Relaxed structures: Ti2Pd2InGa

One point defect at a time was put into Ti2Pd2InGa: Ga vacancy; In vacancy; Ga-on-In antisite. The perfect cell has 36 atoms. Its lattice was held, and the atoms relaxed.

Ti2Pd2InGa (P-6m2), relaxed in r2SCAN:
{"group": "P-6m2", "cell": {"a": 4.526, "c": 5.488}, "sites": [["Ga", "1e", "2/3", "1/3", 0], ["In", "1d", "1/3", "2/3", 0.5], ["Pd", "1c", "1/3", "2/3", 0], ["Pd", "1f", "2/3", "1/3", 0.5], ["Ti", "2g", 0, 0, 0.2432]]}

Ti2Pd2InGa (P-6m2), relaxed in r2SCAN+SOC:
{"group": "P-6m2", "cell": {"a": 4.524, "c": 5.489}, "sites": [["Ga", "1e", "2/3", "1/3", 0], ["In", "1d", "1/3", "2/3", 0.5], ["Pd", "1c", "1/3", "2/3", 0], ["Pd", "1f", "2/3", "1/3", 0.5], ["Ti", "2g", 0, 0, 0.2432]]}

A neutral Ga vacancy in Ti2Pd2InGa (P-6m2), 36-atom cell, relaxed in r2SCAN:
{"group": "P-62m", "cell": {"a": 7.839, "c": 10.975}, "sites": [["Ga", "1b", 0, 0, 0.5], ["Ga", "2c", "1/3", "2/3", 0], ["Ga", "2d", "1/3", "2/3", 0.5], ["In", "6i", 0, 0.3039, 0.2515], ["Pd", "2e", 0, 0, 0.1267], ["Pd", "3f", 0, 0.3253, 0], ["Pd", "3g", 0, 0.3214, 0.5], ["Pd", "4h", "1/3", "2/3", 0.2483], ["Ti", "6i", 0, 0.6498, 0.3777], ["Ti", "6i", 0, 0.65, 0.1189]]}

A neutral Ga vacancy in Ti2Pd2InGa (P-6m2), 36-atom cell, relaxed in PBEsol:
{"group": "P-62m", "cell": {"a": 7.798, "c": 10.846}, "sites": [["Ga", "1b", 0, 0, 0.5], ["Ga", "2c", "1/3", "2/3", 0], ["Ga", "2d", "1/3", "2/3", 0.5], ["In", "6i", 0, 0.6971, 0.2516], ["Pd", "2e", 0, 0, 0.1262], ["Pd", "3f", 0, 0.6752, 0], ["Pd", "3g", 0, 0.677, 0.5], ["Pd", "4h", "1/3", "2/3", 0.2482], ["Ti", "6i", 0, 0.3504, 0.1191], ["Ti", "6i", 0, 0.3506, 0.3775]]}

A neutral Ga vacancy in Ti2Pd2InGa (P-6m2), 36-atom cell, relaxed in r2SCAN+SOC:
{"group": "P-62m", "cell": {"a": 7.836, "c": 10.978}, "sites": [["Ga", "1b", 0, 0, 0.5], ["Ga", "2c", "1/3", "2/3", 0], ["Ga", "2d", "1/3", "2/3", 0.5], ["In", "6i", 0, 0.6961, 0.2515], ["Pd", "2e", 0, 0, 0.1268], ["Pd", "3f", 0, 0.6749, 0], ["Pd", "3g", 0, 0.6786, 0.5], ["Pd", "4h", "1/3", "2/3", 0.2484], ["Ti", "6i", 0, 0.3501, 0.119], ["Ti", "6i", 0, 0.3502, 0.3777]]}

A neutral In vacancy in Ti2Pd2InGa (P-6m2), 36-atom cell, relaxed in r2SCAN:
{"group": "P-62m", "cell": {"a": 7.839, "c": 10.975}, "sites": [["Ga", "6i", 0, 0.6718, 0.2508], ["In", "1b", 0, 0, 0.5], ["In", "2c", "1/3", "2/3", 0], ["In", "2d", "1/3", "2/3", 0.5], ["Pd", "2e", 0, 0, 0.1831], ["Pd", "3f", 0, 0.7053, 0], ["Pd", "3g", 0, 0.6699, 0.5], ["Pd", "4h", "1/3", "2/3", 0.249], ["Ti", "6i", 0, 0.3316, 0.3692], ["Ti", "6i", 0, 0.3371, 0.127]]}

A neutral In vacancy in Ti2Pd2InGa (P-6m2), 36-atom cell, relaxed in PBEsol:
{"group": "P-62m", "cell": {"a": 7.798, "c": 10.846}, "sites": [["Ga", "6i", 0, 0.3271, 0.2507], ["In", "1b", 0, 0, 0.5], ["In", "2c", "1/3", "2/3", 0], ["In", "2d", "1/3", "2/3", 0.5], ["Pd", "2e", 0, 0, 0.1798], ["Pd", "3f", 0, 0.2952, 0], ["Pd", "3g", 0, 0.3303, 0.5], ["Pd", "4h", "1/3", "2/3", 0.249], ["Ti", "6i", 0, 0.662, 0.1264], ["Ti", "6i", 0, 0.6683, 0.3688]]}

A neutral In vacancy in Ti2Pd2InGa (P-6m2), 36-atom cell, relaxed in r2SCAN+SOC:
{"group": "P-62m", "cell": {"a": 7.836, "c": 10.978}, "sites": [["Ga", "6i", 0, 0.3281, 0.2492], ["In", "1a", 0, 0, 0], ["In", "2c", "1/3", "2/3", 0], ["In", "2d", "1/3", "2/3", 0.5], ["Pd", "2e", 0, 0, 0.3172], ["Pd", "3f", 0, 0.3301, 0], ["Pd", "3g", 0, 0.2946, 0.5], ["Pd", "4h", "1/3", "2/3", 0.251], ["Ti", "6i", 0, 0.6628, 0.3729], ["Ti", "6i", 0, 0.6684, 0.1308]]}

A neutral Ga-on-In antisite in Ti2Pd2InGa (P-6m2), 36-atom cell, relaxed in r2SCAN:
{"group": "P-62m", "cell": {"a": 7.839, "c": 10.975}, "sites": [["Ga", "1a", 0, 0, 0], ["Ga", "6i", 0, 0.6648, 0.2513], ["In", "1b", 0, 0, 0.5], ["In", "2c", "1/3", "2/3", 0], ["In", "2d", "1/3", "2/3", 0.5], ["Pd", "2e", 0, 0, 0.2424], ["Pd", "3f", 0, 0.6773, 0], ["Pd", "3g", 0, 0.6667, 0.5], ["Pd", "4h", "1/3", "2/3", 0.2489], ["Ti", "6i", 0, 0.3277, 0.1246], ["Ti", "6i", 0, 0.3316, 0.3689]]}

A neutral Ga-on-In antisite in Ti2Pd2InGa (P-6m2), 36-atom cell, relaxed in PBEsol:
{"group": "P-62m", "cell": {"a": 7.798, "c": 10.846}, "sites": [["Ga", "1a", 0, 0, 0], ["Ga", "6i", 0, 0.335, 0.251], ["In", "1b", 0, 0, 0.5], ["In", "2c", "1/3", "2/3", 0], ["In", "2d", "1/3", "2/3", 0.5], ["Pd", "2e", 0, 0, 0.2422], ["Pd", "3f", 0, 0.3228, 0], ["Pd", "3g", 0, 0.3333, 0.5], ["Pd", "4h", "1/3", "2/3", 0.2491], ["Ti", "6i", 0, 0.6683, 0.3691], ["Ti", "6i", 0, 0.6716, 0.1246]]}

A neutral Ga-on-In antisite in Ti2Pd2InGa (P-6m2), 36-atom cell, relaxed in r2SCAN+SOC:
{"group": "P-62m", "cell": {"a": 7.836, "c": 10.978}, "sites": [["Ga", "1b", 0, 0, 0.5], ["Ga", "6i", 0, 0.3352, 0.2488], ["In", "1a", 0, 0, 0], ["In", "2c", "1/3", "2/3", 0], ["In", "2d", "1/3", "2/3", 0.5], ["Pd", "2e", 0, 0, 0.2576], ["Pd", "3f", 0, 0.3333, 0], ["Pd", "3g", 0, 0.3227, 0.5], ["Pd", "4h", "1/3", "2/3", 0.251], ["Ti", "6i", 0, 0.6684, 0.1311], ["Ti", "6i", 0, 0.6722, 0.3753]]}
